Relaxed structures: Y3Pd2Zn4

In Y3Pd2Zn4, every Zn atom was replaced by Mg, Cd or Hg. Each began in the structure of Y3Pd2Zn4, and the atoms and the lattice relaxed within its symmetry.

Y3Pd2Zn4 (C2/m), unstable to distortion according to a learned potential, relaxed in PBEsol (VASP):
{"group": "C2/m", "cell": {"a": 10.401, "b": 4.392, "c": 8.335, "beta": 115.5}, "sites": [["Pd", "4i", 0.0932, 0.5, 0.2613], ["Y", "2a", 0, 0, 0], ["Y", "4i", 0.181, 0.5, 0.6482], ["Zn", "4i", 0.0304, 0, 0.3711], ["Zn", "4i", 0.2171, 0.5, 0.0475]]}

Y3Pd2Mg4 (C2/m), relaxed in PBEsol (VASP):
{"group": "C2/m", "cell": {"a": 14.185, "b": 3.821, "c": 9.704, "beta": 127.18}, "sites": [["Mg", "4i", 0.0266, 0, 0.688], ["Mg", "4i", 0.1832, 0.5, 0.022], ["Pd", "4i", 0.1041, 0.5, 0.2659], ["Y", "2a", 0, 0, 0], ["Y", "4i", 0.2063, 0.5, 0.6201]]}

Y3Pd2Cd4 (C2/m), relaxed in PBEsol (VASP):
{"group": "C2/m", "cell": {"a": 13.417, "b": 3.967, "c": 9.138, "beta": 125.16}, "sites": [["Cd", "4i", 0.0169, 0, 0.6751], ["Cd", "4i", 0.1783, 0.5, 0.0066], ["Pd", "4i", 0.1114, 0.5, 0.2649], ["Y", "2a", 0, 0, 0], ["Y", "4i", 0.1968, 0.5, 0.6267]]}

Y3Pd2Hg4 (C2/m), relaxed in PBEsol (VASP):
{"group": "C2/m", "cell": {"a": 11.063, "b": 4.623, "c": 8.891, "beta": 120.78}, "sites": [["Hg", "4i", 0.0289, 0, 0.3636], ["Hg", "4i", 0.2093, 0.5, 0.0504], ["Pd", "4i", 0.0973, 0.5, 0.2616], ["Y", "2a", 0, 0, 0], ["Y", "4i", 0.1827, 0.5, 0.6368]]}

Y3Pd2Mg4 (C2/m), held on the lattice of Y3Pd2Zn4, relaxed in r2SCAN (VASP):
{"group": "C2/m", "cell": {"a": 10.578, "b": 4.391, "c": 8.409, "beta": 113.67}, "sites": [["Mg", "4i", 0.0163, 0, 0.6665], ["Mg", "4i", 0.1929, 0.5, 0.0285], ["Pd", "4i", 0.0815, 0.5, 0.2593], ["Y", "2a", 0, 0, 0], ["Y", "4i", 0.2032, 0.5, 0.6331]]}

Y3Pd2Mg4 (C2/m), held on the lattice of Y3Pd2Zn4, relaxed in PBEsol (VASP):
{"group": "C2/m", "cell": {"a": 10.401, "b": 4.392, "c": 8.335, "beta": 115.5}, "sites": [["Mg", "4i", 0.0171, 0, 0.6688], ["Mg", "4i", 0.1878, 0.5, 0.018], ["Pd", "4i", 0.0873, 0.5, 0.2601], ["Y", "2a", 0, 0, 0], ["Y", "4i", 0.2011, 0.5, 0.6313]]}
